Computed properties of KScIn2Br6 (R3)

This crystal was built from KYIn2Br6 (R3) by replacing Y by Sc.

Structure relaxed by r2SCAN in a DFT program. Relaxed separately: the hybrid HSE06, PBEsol and the hybrid HISS+SOC.

Computing times, on virtual CPUs of a shared Intel Xeon server
Method | k-points | One run
r2SCAN | 4×4×4 | 1.7 min on 2 CPUs
PBEsol | 4×4×4 | 67 s on 1 CPU
HSE06 | 2×2×2 | 1.9 min on 1 CPU
HISS+SOC | 2×2×2 | 2.7 min on 6 CPUs
One run is the wall time to compute the 10-atom cell from scratch, at fixed geometry with those k-points, plus any analysis of its bands, orbitals and charges, which differs between methods. Semilocal runs correct the energies, forces and stresses of HSE06 and HISS+SOC for a coarse k-mesh, and a single run's time leaves them out.

The formation energy's elemental references include the Br2 molecule. HISS is a doubly range-separated hybrid on PBE, with exact exchange only at middle range. The HSE06 k-mesh is coarse, which can put its gap about 0.05 eV off.

data_KScIn2Br6
_symmetry_space_group_name_H-M 'R3'
_symmetry_Int_Tables_number 146
_cell_length_a 8.021
_cell_length_b 8.021
_cell_length_c 19.257
_cell_angle_alpha 90
_cell_angle_beta 90
_cell_angle_gamma 120
loop_
_atom_site_label
_atom_site_fract_x
_atom_site_fract_y
_atom_site_fract_z
K1 0 0 0.9989
Br1 0.0914 0.3645 0.0988
Br2 0.0555 0.6358 0.2588
Sc1 0 0 0.5063
In1 0 0 0.7189
In2 0 0 0.2118

K has 6 Br at 3.17 to 3.26 Å; Sc has 6 Br at 2.64 to 2.68 Å; In has 6 Br at 3.23 to 3.42 Å.

At 0 K, r2SCAN finds no imaginary vibration at the zone centre.

Property | r2SCAN | HSE06 | PBEsol | HISS+SOC
Band gap (eV) | 2.77 | 3.68 | 2.29 | 4.03
Formation energy (eV/atom) | −1.584 | −1.491 | −1.402 | n/a
Volume per atom (Å³) | 35.76 | 37.31 | 34.80 | 36.66
Mean static permittivity | n/a | n/a | 11.8 | n/a
Bulk modulus (GPa) | n/a | 12 | 14 | n/a
Harmonic-mean hole mass (m_e) | 2.57 | n/a | 1.56 | n/a
Long-wavelength refractive index | 1.95 | n/a | 2.06 | n/a

In r2SCAN the valence edge is mainly Br p and In s; the conduction edge is mainly Sc d. r2SCAN+rVV10 in a DFT program has no result, as it relaxes the crystal to another structure.